Relaxed structures: CsLiTeO4

Films of CsLiTeO4 with (100) faces were cut to different thicknesses. Each has the bulk's composition, and bare surfaces. Indices refer to the conventional cell of the ordered crystal (I-4). The in-plane lattice was held at the bulk's, and all atoms relaxed.

The (100) surface of CsLiTeO4 (I-4), 6.0 Å film, relaxed in PBE (VASP):
14
Lattice="6.0335 0 0 0 8.2124 0 0 0 18.8213" pbc="T T F"
Cs 2.763 4.066 7.197
O 2.904 6.853 7.367
O 3.807 1.444 7.994
Li 5.612 1.781 8.324
Te 2.733 0.041 8.528
O 0.994 0.639 8.625
O 5.863 3.654 8.56
O 2.023 4.745 10.196
Te 0.283 4.147 10.294
O 3.187 7.76 10.261
Li 3.438 5.887 10.497
O 5.243 5.551 10.828
O 0.113 2.747 11.454
Cs 0.253 8.172 11.625

The (100) surface of CsLiTeO4 (I-4), 9.1 Å film, relaxed in PBE (VASP):
21
Lattice="6.0335 0 0 0 8.2124 0 0 0 21.8381" pbc="T T F"
O 2.513 6.956 6.618
O 4.216 1.224 7.352
Cs 2.915 4.16 7.778
Te 2.926 0.005 7.873
Li 5.809 1.736 8.16
O 1.485 1.068 8.359
O 3.537 7.338 9.387
O 5.465 3.101 9.495
O 1.401 5.191 10.35
Te 0 4.133 10.919
Li 3.017 6.251 10.919
Cs 0 8.13 10.919
O 4.633 5.191 11.488
O 0.569 3.101 12.343
O 2.496 7.338 12.451
O 4.548 1.068 13.479
Li 0.224 1.736 13.678
Te 3.107 0.005 13.965
Cs 3.119 4.16 14.06
O 1.817 1.224 14.486
O 3.52 6.956 15.22

The (100) surface of CsLiTeO4 (I-4), 12.1 Å film, relaxed in PBE (VASP):
28
Lattice="6.0335 0 0 0 8.2124 0 0 0 24.8548" pbc="T T F"
O 2.499 6.861 6.934
O 4.124 1.202 7.422
Cs 2.773 4.053 7.708
Te 2.866 0.022 8.081
Li 5.728 1.744 8.184
O 1.386 1.072 8.451
O 5.505 3.377 9.167
O 3.471 7.594 9.71
O 1.533 5.121 10.445
Te 0.019 4.117 10.769
Li 3.087 6.215 11.001
Cs 0.114 8.084 11.154
O 4.718 5.204 11.422
O 0.421 2.821 12.02
O 2.595 6.928 12.835
O 4.333 1.098 13.433
Cs 2.903 3.978 13.7
Li 5.963 2.109 13.854
Te 2.998 0.01 14.085
O 1.484 1.015 14.41
O 5.579 3.487 15.144
O 3.545 7.483 15.687
O 1.631 5.178 16.404
Li 3.322 5.85 16.671
Te 0.151 4.128 16.774
Cs 0.244 8.159 17.147
O 4.926 5.309 17.433
O 0.518 2.754 17.921

The (100) surface of CsLiTeO4 (I-4), 15.1 Å film, relaxed in PBE (VASP):
35
Lattice="6.0335 0 0 0 8.2124 0 0 0 27.8715" pbc="T T F"
O 2.491 6.916 6.735
O 4.183 1.213 7.336
Cs 2.859 4.107 7.714
Te 2.9 0.023 7.931
Li 5.765 1.736 8.162
O 1.452 1.099 8.364
O 5.429 3.178 9.398
O 3.512 7.468 9.503
O 1.468 5.121 10.34
Te 0.006 4.124 10.864
Li 3.05 6.199 10.891
Cs 0.051 8.176 11.01
O 4.694 5.235 11.46
O 0.498 2.992 12.24
O 2.474 7.09 12.552
O 4.424 1.042 13.42
Li 0 2.055 13.936
Cs 3.017 4.098 13.936
Te 3.017 8.178 13.936
O 1.609 1.042 14.451
O 3.56 7.09 15.32
O 5.536 2.992 15.631
O 1.339 5.235 16.412
Cs 5.982 8.176 16.862
Te 6.027 4.124 17.007
Li 2.983 6.199 16.98
O 4.566 5.121 17.531
O 2.522 7.468 18.368
O 0.604 3.178 18.474
O 4.582 1.099 19.508
Li 0.268 1.736 19.71
Te 3.134 0.023 19.94
Cs 3.175 4.107 20.158
O 1.85 1.213 20.536
O 3.542 6.916 21.137
